Relaxed structures: YSc2Al3N6

Biaxial strain was applied to YSc2Al3N6 in the (001) plane. Positive strain is tensile. Indices refer to the conventional cell of the ordered crystal (C2/m). The atoms and the rest of the lattice relaxed, so that the only stress is the imposed one.

YSc2Al3N6 (C2/m), relaxed in PBEsol (VASP):
{"group": "C2/m", "cell": {"a": 5.285, "b": 9.431, "c": 5.261, "beta": 106.92}, "sites": [["Al", "2d", 0, 0.5, 0.5], ["Al", "4g", 0, 0.3369, 0], ["N", "4i", 0.2175, 0.5, 0.2559], ["N", "8j", 0.2335, 0.3276, 0.7552], ["Sc", "4h", 0, 0.1704, 0.5], ["Y", "2a", 0, 0, 0]]}

YSc2Al3N6 (C2/m), -2% biaxial strain in the (001) plane, relaxed in PBEsol (VASP):
{"group": "C2/m", "cell": {"a": 5.18, "b": 9.242, "c": 5.301, "beta": 106.76}, "sites": [["Al", "2d", 0, 0.5, 0.5], ["Al", "4g", 0, 0.3349, 0], ["N", "4i", 0.2182, 0.5, 0.2559], ["N", "8j", 0.2341, 0.3272, 0.7554], ["Sc", "4h", 0, 0.1684, 0.5], ["Y", "2a", 0, 0, 0]]}

YSc2Al3N6 (C2/m), -1% biaxial strain in the (001) plane, relaxed in PBEsol (VASP):
{"group": "C2/m", "cell": {"a": 5.233, "b": 9.336, "c": 5.281, "beta": 106.85}, "sites": [["Al", "2d", 0, 0.5, 0.5], ["Al", "4g", 0, 0.3358, 0], ["N", "4i", 0.2179, 0.5, 0.256], ["N", "8j", 0.2338, 0.3273, 0.7554], ["Sc", "4h", 0, 0.1693, 0.5], ["Y", "2a", 0, 0, 0]]}

YSc2Al3N6 (C2/m), +1% biaxial strain in the (001) plane, relaxed in PBEsol (VASP):
{"group": "C2/m", "cell": {"a": 5.338, "b": 9.525, "c": 5.24, "beta": 106.95}, "sites": [["Al", "2d", 0, 0.5, 0.5], ["Al", "4g", 0, 0.3385, 0], ["N", "4i", 0.2169, 0.5, 0.2556], ["N", "8j", 0.2329, 0.3279, 0.7549], ["Sc", "4h", 0, 0.1717, 0.5], ["Y", "2a", 0, 0, 0]]}

YSc2Al3N6 (C2/m), +2% biaxial strain in the (001) plane, relaxed in PBEsol (VASP):
{"group": "C2/m", "cell": {"a": 5.391, "b": 9.619, "c": 5.218, "beta": 106.94}, "sites": [["Al", "2d", 0, 0.5, 0.5], ["Al", "4g", 0, 0.3406, 0], ["N", "4i", 0.2162, 0.5, 0.255], ["N", "8j", 0.2319, 0.3285, 0.7544], ["Sc", "4h", 0, 0.1732, 0.5], ["Y", "2a", 0, 0, 0]]}

YSc2Al3N6 (C2/m), +2% biaxial strain in the (001) plane, other dimensions held, relaxed in PBEsol (VASP):
{"group": "C2/m", "cell": {"a": 5.391, "b": 9.619, "c": 5.27, "beta": 107.24}, "sites": [["Al", "2d", 0, 0.5, 0.5], ["Al", "4g", 0, 0.3398, 0], ["N", "4i", 0.2165, 0.5, 0.2551], ["N", "8j", 0.2325, 0.3282, 0.7545], ["Sc", "4h", 0, 0.1727, 0.5], ["Y", "2a", 0, 0, 0]]}
